Relaxed structures from a DFT study of Co on Ga's site in ZnInGaO4 (R3m); ordered model, neutral

They can include metastable forms, forms that only their symmetry keeps from distorting, and reference structures, such as a clean host or a free molecule. Many lattices were held, and may come from another functional.

A supercell with the defect (1 Co, 8 Ga, 9 In, 36 O and 9 Zn atoms, net moment 2 μB), relaxed in r2SCAN:
63
Lattice="-4.9757 -8.6182 0 -9.9514 0 0 3.3171 -3.8303 -8.603" pbc="T T T"
Zn -3.316 -9.567 -8.575
Zn -4.968 -6.705 -8.574
Zn -1.664 -6.705 -8.575
O -1.649 -10.537 -8.055
O 0.008 -7.668 -8.056
O -4.974 -4.777 -8.055
O -1.662 -4.776 -8.056
O 1.662 -4.785 -8.051
O -8.291 -10.531 -8.048
O -4.984 -10.535 -8.05
O -6.64 -7.665 -8.05
O -3.317 -7.66 -7.973
Ga -11.611 -10.534 -6.077
Ga -8.295 -10.535 -6.075
Ga -4.974 -10.533 -6.077
O -9.953 -9.58 -6.087
O -6.636 -9.578 -6.077
O -3.315 -9.59 -6.116
Ga -9.955 -7.664 -6.079
Ga -6.632 -7.661 -6.077
O -8.295 -6.704 -6.091
O -4.985 -6.696 -6.117
O -1.651 -6.699 -6.118
Ga -8.292 -4.788 -6.074
Ga -4.975 -4.79 -6.077
Ga -1.662 -4.79 -6.079
O -6.635 -3.832 -6.089
O -3.32 -3.831 -6.088
O -0.001 -3.833 -6.091
Co -3.319 -7.663 -6.02
O -3.322 -7.665 -4.165
O -9.95 -7.663 -4.12
O -6.634 -7.654 -4.117
O -8.291 -4.787 -4.114
O -4.978 -4.788 -4.114
O -1.66 -4.786 -4.12
O -6.635 -1.918 -4.114
O -3.323 -1.919 -4.115
O 0.006 -1.919 -4.117
In -6.633 -9.576 -3.055
In -11.6 -6.698 -3.064
In -13.267 -9.589 -3.044
In -9.951 -9.578 -3.04
In -8.29 -6.701 -3.039
In -4.986 -6.695 -3.044
In -9.948 -3.83 -3.039
In -6.633 -3.83 -3.035
In -3.319 -3.83 -3.04
O -11.621 -8.606 -1.998
O -8.288 -8.618 -1.986
O -4.963 -8.611 -1.999
O -3.311 -5.762 -1.999
O -9.95 -5.745 -1.985
O -6.633 -5.738 -1.959
O -8.285 -2.876 -1.959
O -4.978 -2.874 -1.961
O -1.655 -2.869 -1.986
Zn -11.612 -8.612 -0.017
Zn -8.29 -8.617 -0.01
Zn -4.974 -8.616 -0.017
Zn -9.951 -5.744 -0.012
Zn -3.314 -5.748 -0.018
Zn -1.657 -2.869 -0.01

A supercell with the defect (1 Co, 24 Ga, 25 In, 100 O and 25 Zn atoms, net moment 2 μB), relaxed in r2SCAN:
175
Lattice="-8.2929 -4.7879 8.603 0 9.5758 8.603 -8.2929 4.7879 -8.603" pbc="T T T"
Ga -9.951 3.831 -6.067
Ga -6.635 3.831 -6.067
O -8.293 4.788 -6.084
Ga -8.293 6.702 -6.067
O -9.949 3.832 -4.109
O -6.637 3.832 -4.109
O -8.293 6.7 -4.109
In -13.27 1.914 -3.048
In -9.95 1.917 -3.033
In -6.636 1.917 -3.033
In -3.316 1.914 -3.048
In -11.608 4.788 -3.033
In -8.293 4.788 -3.029
In -4.978 4.788 -3.033
In -9.951 7.658 -3.033
In -6.635 7.658 -3.033
In -8.293 10.534 -3.048
O -11.614 2.87 -1.981
O -8.293 2.877 -1.956
O -4.972 2.87 -1.981
O -9.948 5.743 -1.956
O -6.638 5.743 -1.956
O -8.293 8.623 -1.981
Zn -11.617 2.869 -0.009
Zn -8.293 2.878 0.03
Zn -4.969 2.869 -0.009
Zn -9.947 5.743 0.03
Zn -6.639 5.743 0.03
Zn -8.293 8.626 -0.009
O -13.274 1.912 0.559
O -9.962 1.908 0.55
O -6.623 1.908 0.55
O -3.312 1.912 0.559
O -11.621 4.782 0.55
O -8.293 4.788 0.626
O -4.964 4.782 0.55
O -9.952 7.673 0.55
O -6.634 7.673 0.55
O -8.293 10.539 0.559
Ga -11.611 -0.958 2.53
Ga -8.293 -0.959 2.524
Ga -4.975 -0.958 2.53
O -13.27 -0.001 2.517
O -9.952 -0.002 2.511
O -6.634 -0.002 2.511
O -3.316 -0.001 2.517
Ga -13.272 1.913 2.532
Ga -9.952 1.917 2.521
Ga -6.634 1.917 2.521
Ga -3.314 1.913 2.532
O -14.929 2.872 2.517
O -11.614 2.87 2.517
O -8.293 2.862 2.48
O -4.972 2.87 2.517
O -1.657 2.872 2.517
Ga -14.928 4.787 2.53
Ga -11.608 4.787 2.521
Ga -4.977 4.787 2.521
Ga -1.658 4.787 2.53
O -13.271 5.746 2.511
O -3.315 5.746 2.511
O -9.961 5.751 2.48
O -6.625 5.751 2.48
Ga -13.27 7.661 2.524
Ga -9.95 7.66 2.521
Ga -6.636 7.66 2.521
Ga -3.316 7.661 2.524
O -11.612 8.619 2.511
O -8.293 8.623 2.517
O -4.974 8.619 2.511
Ga -11.61 10.534 2.53
Ga -8.293 10.537 2.532
Ga -4.976 10.534 2.53
O -9.952 11.493 2.517
O -6.634 11.493 2.517
Co -8.293 4.788 2.578
O -8.293 4.788 4.434
O -11.613 -0.957 4.485
O -8.293 -0.96 4.481
O -4.973 -0.957 4.485
O -13.275 1.912 4.49
O -9.95 1.914 4.478
O -6.636 1.914 4.478
O -3.311 1.912 4.49
O -14.928 4.785 4.485
O -11.61 4.789 4.478
O -4.976 4.789 4.478
O -1.658 4.785 4.485
O -13.271 7.662 4.481
O -9.953 7.66 4.478
O -6.633 7.66 4.478
O -3.315 7.662 4.481
O -11.608 10.535 4.485
O -8.293 10.54 4.49
O -4.978 10.535 4.485
In -11.61 2.873 5.549
In -8.293 2.861 5.545
In -4.976 2.873 5.549
In -9.961 5.751 5.545
In -6.625 5.751 5.545
In -8.293 8.618 5.549
In -8.293 -2.874 5.557
In -9.952 -0.003 5.554
In -6.634 -0.003 5.554
In -13.272 5.747 5.554
In -3.314 5.747 5.554
In -14.928 8.619 5.557
In -11.613 8.62 5.554
In -4.973 8.62 5.554
In -1.658 8.619 5.557
O -9.951 -1.916 6.62
O -6.635 -1.916 6.62
O -11.605 0.962 6.618
O -8.293 0.955 6.617
O -4.981 0.962 6.618
O -13.262 3.833 6.618
O -9.938 3.838 6.601
O -6.648 3.838 6.601
O -3.324 3.833 6.618
O -14.928 6.704 6.62
O -11.612 6.704 6.617
O -8.293 6.687 6.601
O -4.974 6.704 6.617
O -1.658 6.704 6.62
O -13.27 9.576 6.62
O -9.95 9.569 6.618
O -6.636 9.569 6.618
O -3.316 9.576 6.62
Zn -9.949 -1.917 8.594
Zn -6.637 -1.917 8.594
Zn -11.605 0.958 8.592
Zn -8.293 0.955 8.591
Zn -4.981 0.958 8.592
Zn -13.266 3.835 8.592
Zn -9.948 3.832 8.582
Zn -6.637 3.832 8.582
Zn -3.32 3.835 8.592
Zn -14.927 6.706 8.594
Zn -11.612 6.704 8.591
Zn -8.293 6.7 8.582
Zn -4.974 6.704 8.591
Zn -1.658 6.706 8.594
Zn -13.272 9.574 8.594
Zn -9.954 9.571 8.592
Zn -6.632 9.571 8.592
Zn -3.314 9.574 8.594
O -8.293 -2.874 9.164
O -9.949 -0.002 9.16
O -6.637 -0.002 9.16
O -11.605 2.876 9.153
O -8.293 2.873 9.152
O -4.981 2.876 9.153
O -13.269 5.749 9.16
O -9.951 5.745 9.152
O -6.634 5.745 9.152
O -3.317 5.749 9.16
O -14.929 8.619 9.164
O -11.613 8.617 9.16
O -8.293 8.612 9.153
O -4.973 8.617 9.16
O -1.657 8.619 9.164
O -8.293 0.959 11.116
Ga -8.293 2.873 11.128
O -9.95 3.831 11.112
O -6.636 3.831 11.112
Ga -9.951 5.745 11.128
Ga -6.635 5.745 11.128
O -11.609 6.702 11.116
O -8.293 6.702 11.112
O -4.977 6.702 11.116
O -8.293 2.874 13.084
O -9.951 5.745 13.084
O -6.635 5.745 13.084
O -8.293 4.788 15.224
Zn -8.293 4.788 17.199

A supercell with the defect (1 Co, 8 Ga, 9 In, 36 O and 9 Zn atoms, net moment 2 μB), relaxed in HSE06:
63
Lattice="-4.9688 -8.6062 0 -9.9376 0 0 3.3125 -3.825 -8.6122" pbc="T T T"
Zn -3.311 -9.557 -8.591
Zn -4.964 -6.694 -8.591
Zn -1.66 -6.695 -8.591
O -4.977 -10.52 -8.05
O -1.647 -10.522 -8.055
O -6.631 -7.655 -8.05
O 0.006 -7.658 -8.056
O -4.968 -4.771 -8.055
O -1.661 -4.77 -8.056
O 1.66 -4.778 -8.052
O -8.28 -10.517 -8.049
O -3.313 -7.65 -7.965
Ga -11.595 -10.52 -6.08
Ga -8.284 -10.521 -6.077
Ga -4.968 -10.519 -6.08
O -9.94 -9.566 -6.087
O -6.628 -9.565 -6.078
O -3.312 -9.577 -6.111
Ga -9.941 -7.653 -6.081
Ga -6.624 -7.65 -6.08
O -8.284 -6.695 -6.091
O -4.98 -6.687 -6.111
O -1.649 -6.69 -6.112
Ga -8.281 -4.782 -6.076
Ga -4.97 -4.783 -6.08
Ga -1.66 -4.783 -6.081
O -6.627 -3.827 -6.089
O -3.316 -3.826 -6.087
O -0.001 -3.828 -6.091
Co -3.315 -7.652 -6.032
O -3.317 -7.654 -4.175
O -9.936 -7.653 -4.122
O -6.626 -7.645 -4.119
O -8.28 -4.781 -4.115
O -4.972 -4.78 -4.116
O -1.658 -4.778 -4.122
O -6.626 -1.917 -4.116
O -3.318 -1.916 -4.116
O 0.004 -1.917 -4.118
In -13.249 -9.575 -3.058
In -6.625 -9.563 -3.062
In -11.586 -6.689 -3.076
In -4.978 -6.687 -3.058
In -9.938 -9.565 -3.049
In -8.28 -6.692 -3.047
In -9.934 -3.825 -3.047
In -6.625 -3.826 -3.044
In -3.315 -3.825 -3.049
O -11.606 -8.594 -2.015
O -8.277 -8.606 -1.999
O -4.955 -8.598 -2.015
O -3.308 -5.754 -2.015
O -9.937 -5.738 -2
O -6.624 -5.73 -1.975
O -8.274 -2.872 -1.974
O -4.972 -2.871 -1.975
O -1.654 -2.866 -1.999
Zn -11.596 -8.6 -0.025
Zn -8.279 -8.605 -0.016
Zn -4.966 -8.604 -0.025
Zn -9.939 -5.737 -0.018
Zn -3.309 -5.741 -0.025
Zn -1.655 -2.866 -0.016

A supercell with the defect (1 Co, 8 Ga, 9 In, 36 O and 9 Zn atoms, net moment 2 μB), relaxed in PBEsol:
63
Lattice="-4.9748 -8.6167 0 -9.9497 0 0 3.3166 -3.8296 -8.5971" pbc="T T T"
Zn -3.315 -9.56 -8.575
Zn -4.963 -6.705 -8.574
Zn -1.669 -6.707 -8.572
O -8.29 -10.529 -8.046
O -4.979 -10.531 -8.045
O -1.653 -10.534 -8.048
O -6.636 -7.661 -8.045
O -3.318 -7.659 -7.967
O 0.004 -7.664 -8.049
O -4.975 -4.779 -8.048
O -1.662 -4.779 -8.05
O 1.662 -4.784 -8.049
Ga -11.61 -10.53 -6.073
Ga -8.294 -10.534 -6.071
Ga -4.973 -10.528 -6.073
O -9.951 -9.579 -6.086
O -6.636 -9.577 -6.077
O -3.316 -9.567 -6.104
Ga -9.956 -7.664 -6.074
Ga -6.629 -7.661 -6.073
O -8.294 -6.704 -6.091
O -4.967 -6.706 -6.106
O -1.669 -6.709 -6.108
Ga -8.291 -4.788 -6.07
Ga -4.973 -4.791 -6.073
Ga -1.664 -4.791 -6.074
O -6.634 -3.832 -6.087
O -3.32 -3.83 -6.086
O -0.002 -3.833 -6.091
Co -3.32 -7.662 -6.029
O -3.321 -7.663 -4.165
O -9.947 -7.662 -4.118
O -6.636 -7.654 -4.115
O -8.291 -4.787 -4.11
O -4.978 -4.786 -4.113
O -1.659 -4.784 -4.117
O -6.633 -1.919 -4.113
O -3.322 -1.918 -4.11
O 0.003 -1.921 -4.115
In -13.265 -9.582 -3.051
In -11.604 -6.7 -3.067
In -4.981 -6.697 -3.051
In -9.951 -9.576 -3.036
In -6.633 -9.574 -3.049
In -8.29 -6.699 -3.035
In -9.946 -3.83 -3.035
In -6.633 -3.83 -3.034
In -3.319 -3.83 -3.036
O -11.619 -8.606 -1.995
O -8.288 -8.616 -1.982
O -4.964 -8.61 -1.997
O -3.312 -5.759 -1.995
O -9.951 -5.746 -1.983
O -6.63 -5.739 -1.962
O -8.284 -2.872 -1.961
O -4.978 -2.874 -1.96
O -1.656 -2.87 -1.982
Zn -11.61 -8.612 -0.017
Zn -8.289 -8.615 -0.008
Zn -4.973 -8.614 -0.018
Zn -9.949 -5.743 -0.012
Zn -3.315 -5.746 -0.017
Zn -1.657 -2.869 -0.008
